Crystal record: Mn3WO8 (P2)

This crystal was built from Mn3TeO8 (P1) by replacing Te by W.

r2SCAN: meta-GGA DFT (VASP), gave the structure
PBEsol: plane-wave DFT (VASP), relaxed for itself
SevenNet-l3i5: machine-learned potential, relaxed for itself

Computing times, on virtual CPUs of a shared Intel Xeon server
Method | k-points | One run
r2SCAN (VASP) | 8×7×6 | not given
r2SCAN (GPAW) | 8×7×6 | 23 min on 8 CPUs
PBEsol (VASP) | 8×7×6 | not given
r2SCAN-L (VASP) | 8×7×6 | not given
HSE06 (VASP) | 4×4×4 | not given
SevenNet-l3i5 | n/a | under 1 s on 1 CPU
One run is the wall time to compute the 12-atom cell from scratch, at fixed geometry with those k-points, plus any analysis of its bands, orbitals and charges, which differs between methods.

The formation energy's elemental references include antiferromagnetic fcc Mn. The density of states is a broadened average over interpolated bands, and can be 20% or more from the value at the Fermi level itself. Bulk Mn3WO8 was computed with parallel spins. At its relaxed geometry under PBEsol, one antiparallel start ends about 50 meV per magnetic atom lower, so the moment, gap and stability given are not the ground state's. A review of the runs doubts the density of states from PBEsol (VASP), as the average over energy may be far from the value at the Fermi level itself, and can even change the other way.

The crystal is monoclinic, P2 (No. 3), with a = 4.500 Å, b = 5.514 Å, c = 4.912 Å, β = 91.0°. Its sites are O 2e (0.272, 0.263, 0.669), 2e (0.265, 0.023, 0.162), 2e (0.232, 0.763, 0.678), 2e (0.221, 0.530, 0.177); Mn 1d (1/2, 0.008, 1/2), 1c (1/2, 0.311, 0), 1b (0, 0.487, 1/2); W 1a (0, 0.804, 0).

At 0 K, SevenNet-l3i5 finds it unstable against strain.

Property | r2SCAN | PBEsol | SevenNet-l3i5
Formation energy (eV/atom) | −2.133 | −1.860 | n/a
Spin moment per atom (μB) | 0.92 | 0.92 | n/a
Volume per atom (Å³) | 10.15 | 9.98 | 10.83
Density of states within 0.4 eV of E_F (states/eV per atom) | 0.22 | 0.38 | n/a

It has no band gap in r2SCAN, and the states at the Fermi level are mainly Mn d and O p. PBEsol+DMFT in the program w2dynamics has no result, as its self-consistent loop didn't settle.